Relaxed structures: CsPbI3

In CsPbI3, every Pb atom was replaced by Ca or Sr. Each began in the structure of CsPbI3, and the atoms and the lattice relaxed within its symmetry.

CsCaI3 (Cmcm), relaxed in r2SCAN:
{"group": "Cmcm", "cell": {"a": 4.663, "b": 15.898, "c": 12.087}, "sites": [["Ca", "4a", 0, 0, 0], ["Cs", "4c", 0, 0.2538, 0.75], ["I", "4c", 0, 0.0512, 0.25], ["I", "8f", 0, 0.3687, 0.0429]]}

CsSrI3 (Cmcm), relaxed in r2SCAN:
{"group": "Cmcm", "cell": {"a": 4.855, "b": 16.068, "c": 12.444}, "sites": [["Cs", "4c", 0, 0.2528, 0.75], ["I", "4c", 0, 0.06, 0.25], ["I", "8f", 0, 0.3643, 0.0475], ["Sr", "4a", 0, 0, 0]]}

CsSrI3 (Cmcm), relaxed in PBEsol:
{"group": "Cmcm", "cell": {"a": 4.771, "b": 15.651, "c": 12.28}, "sites": [["Cs", "4c", 0, 0.2523, 0.75], ["I", "4c", 0, 0.0599, 0.25], ["I", "8f", 0, 0.3621, 0.0461], ["Sr", "4a", 0, 0, 0]]}

CsSrI3 (Cmcm), relaxed in HSE06:
{"group": "Cmcm", "cell": {"a": 4.874, "b": 16.361, "c": 12.386}, "sites": [["Cs", "4c", 0, 0.2542, 0.75], ["I", "4c", 0, 0.0632, 0.25], ["I", "8f", 0, 0.3674, 0.0491], ["Sr", "4a", 0, 0, 0]]}

CsCaI3 (Cmcm), held on the lattice of CsPbI3, relaxed in r2SCAN:
{"group": "Cmcm", "cell": {"a": 4.781, "b": 15.841, "c": 12.404}, "sites": [["Ca", "4a", 0, 0, 0], ["Cs", "4c", 0, 0.2537, 0.75], ["I", "4c", 0, 0.0486, 0.25], ["I", "8f", 0, 0.3695, 0.0405]]}
